Relaxed structures: TaIrO4

One point defect at a time was put into TaIrO4: Ta vacancy; Ir-on-Ta antisite. The perfect cell has 48 atoms. Its lattice was held, and the atoms relaxed.

TaIrO4 (C2/m), relaxed in r2SCAN:
{"group": "C2/m", "cell": {"a": 12.495, "b": 3.986, "c": 6.696, "beta": 108.1}, "sites": [["Ir", "4i", 0.2043, 0, 0.814], ["O", "4i", 0.0528, 0, 0.8645], ["O", "4i", 0.1312, 0.5, 0.1943], ["O", "4i", 0.1465, 0, 0.5035], ["O", "4i", 0.2396, 0.5, 0.8595], ["Ta", "4i", 0.1052, 0, 0.2226]]}

A neutral Ta vacancy in TaIrO4 (C2/m), 48-atom cell, spin-polarized, relaxed in r2SCAN:
47
Lattice="-2.0524 3.9864 6.3736 -2.0524 -3.9864 6.3736 12.4949 0 -0.0557" pbc="T T T"
O 11.434 0 0.682
O 3.202 0 0.807
Ir 9.623 0 1.093
O 7.477 0 1.23
O 3.414 -1.929 3.144
O 9.713 0 3.093
O 3.414 1.929 3.144
O 7.02 -1.984 3.173
O 7.02 1.984 3.173
O 0.675 0 3.402
Ta 3.35 -1.998 4.932
Ta 9.595 0 4.895
Ta 3.35 1.998 4.932
Ir 7.13 -1.991 5.136
O 9.187 -1.979 5.06
O 2.891 0 5.135
Ir 7.13 1.991 5.136
O 9.187 1.979 5.06
Ir 0.85 0 5.156
O 7.481 0 5.43
O 1.213 -1.987 5.472
O 5.134 -1.988 5.461
O -1.112 0 5.524
O 1.213 1.987 5.472
O 5.134 1.988 5.461
O 3.263 -2.035 7.18
O 7.155 -2.009 7.222
O 9.443 0 7.16
O 3.263 2.035 7.18
O 7.155 2.009 7.222
O 1.024 0 7.289
Ir 7.471 0 7.533
Ir 1.24 -2.044 7.557
O 5.386 0 7.58
Ir 1.24 2.044 7.557
O -0.674 -1.806 7.683
O -0.674 1.806 7.683
Ta 5.049 -2.001 7.764
Ta 5.049 2.001 7.764
Ta -1.254 0 7.856
O 7.546 0 9.499
O -1.39 0 9.676
Ta 7.613 0 11.346
O 0.879 0 11.422
Ir -1.191 0 11.597
O -3.1 0 11.689
O 5.388 0 11.783

A neutral Ta vacancy in TaIrO4 (C2/m), 48-atom cell, spin-polarized, relaxed in PBEsol (doubtful):
47
Lattice="-2.0295 3.9761 6.3404 -2.0295 -3.9761 6.3404 12.4627 0 -0.0208" pbc="T T T"
O 11.397 0 0.658
O 3.197 0 0.805
Ir 9.575 0 1.121
O 7.456 0 1.23
O 3.416 -1.925 3.134
O 9.681 0 3.082
O 3.416 1.925 3.134
O 7.011 -1.967 3.19
O 7.011 1.967 3.19
O 0.699 0 3.379
Ta 3.355 -1.992 4.929
Ta 9.584 0 4.896
Ta 3.355 1.992 4.929
O 9.165 -1.967 5.038
O 9.165 1.967 5.038
Ir 7.123 -1.981 5.131
Ir 0.863 0 5.142
O 2.899 0 5.127
Ir 7.123 1.981 5.131
O 7.476 0 5.45
O 1.229 -1.988 5.466
O 5.148 -1.976 5.452
O -1.092 0 5.487
O 1.229 1.988 5.466
O 5.148 1.976 5.452
O 3.271 -2.026 7.167
O 7.156 -1.988 7.199
O 9.43 0 7.154
O 3.271 2.026 7.167
O 7.156 1.988 7.199
O 1.034 0 7.266
Ir 1.264 -2.037 7.534
Ir 7.474 0 7.542
Ir 1.264 2.037 7.534
O -0.644 -1.807 7.648
O 5.396 0 7.578
O -0.644 1.807 7.648
Ta 5.064 -1.996 7.741
Ta 5.064 1.996 7.741
Ta -1.227 0 7.81
O 7.552 0 9.476
O -1.345 0 9.632
O 0.921 0 11.376
Ta 7.628 0 11.362
Ir -1.146 0 11.542
O -3.047 0 11.623
O 5.369 0 11.757

A neutral Ir-on-Ta antisite in TaIrO4 (C2/m), 48-atom cell, spin-polarized, relaxed in r2SCAN:
48
Lattice="-2.0524 3.9864 6.3736 -2.0524 -3.9864 6.3736 12.4949 0 -0.0557" pbc="T T T"
O 11.496 0 0.745
O 3.005 0 0.954
O 7.485 0 1.207
Ir 9.597 0 1.151
Ir 0.926 0 1.329
O 9.647 0 3.119
O 7.037 -1.982 3.184
O 0.41 0 3.174
O 7.037 1.982 3.184
Ta 3.354 -1.996 4.923
Ta 9.588 0 4.906
Ta 3.354 1.996 4.923
Ir 0.869 0 5.034
O 2.946 0 5.031
O 9.207 -1.991 5.082
O 9.207 1.991 5.082
Ir 7.139 -1.99 5.159
Ir 7.139 1.99 5.159
O 1.243 -1.98 5.46
O 5.143 -1.982 5.485
O -1.114 0 5.488
O 7.479 0 5.466
O 1.243 1.98 5.46
O 5.143 1.982 5.485
O 3.262 -1.967 7.204
O 7.17 -2 7.244
O 0.889 0 7.19
O 9.513 0 7.184
O 3.262 1.967 7.204
O 7.17 2 7.244
Ir 1.254 -1.962 7.54
Ir 7.522 0 7.547
Ir 1.254 1.962 7.54
O -0.801 -1.975 7.62
O 5.449 0 7.608
O -0.801 1.975 7.62
Ta 5.049 -1.995 7.769
Ta -1.193 0 7.808
Ta 5.049 1.995 7.769
O 1.356 -1.962 9.508
O 7.633 0 9.523
O 1.356 1.962 9.508
O -1.263 0 9.61
Ta 7.558 0 11.325
O 0.925 0 11.497
Ir -1.148 0 11.587
O 5.442 0 11.808
O -3.122 0 11.948

A neutral Ir-on-Ta antisite in TaIrO4 (C2/m), 48-atom cell, spin-polarized, relaxed in PBEsol (doubtful):
48
Lattice="-2.0295 3.9761 6.3404 -2.0295 -3.9761 6.3404 12.4627 0 -0.0208" pbc="T T T"
O 11.462 0 0.764
O 2.99 0 0.951
O 7.456 0 1.219
Ir 9.566 0 1.176
Ir 0.925 0 1.328
O 9.632 0 3.125
O 7.03 -1.975 3.199
O 0.407 0 3.156
O 7.03 1.975 3.199
Ta 3.358 -1.99 4.916
Ta 9.576 0 4.918
Ta 3.358 1.99 4.916
Ir 0.885 0 5.001
O 2.954 0 5.015
O 9.195 -1.984 5.085
O 9.195 1.984 5.085
Ir 7.135 -1.983 5.154
Ir 7.135 1.983 5.154
O 1.251 -1.975 5.45
O 5.155 -1.976 5.47
O -1.085 0 5.465
O 7.473 0 5.479
O 1.251 1.975 5.45
O 5.155 1.976 5.47
O 0.917 0 7.147
O 3.26 -1.956 7.187
O 7.171 -1.993 7.223
O 9.506 0 7.194
O 3.26 1.956 7.187
O 7.171 1.993 7.223
Ir 1.268 -1.955 7.513
Ir 7.527 0 7.546
Ir 1.268 1.955 7.513
O -0.779 -1.986 7.589
O 5.464 0 7.59
O -0.779 1.986 7.589
Ta 5.056 -1.992 7.744
Ta 5.056 1.992 7.744
Ta -1.156 0 7.761
O 1.376 -1.958 9.461
O 7.642 0 9.498
O 1.376 1.958 9.461
O -1.213 0 9.57
Ta 7.573 0 11.312
Ir -1.105 0 11.527
O 0.96 0 11.453
O 5.452 0 11.781
O -3.065 0 11.885
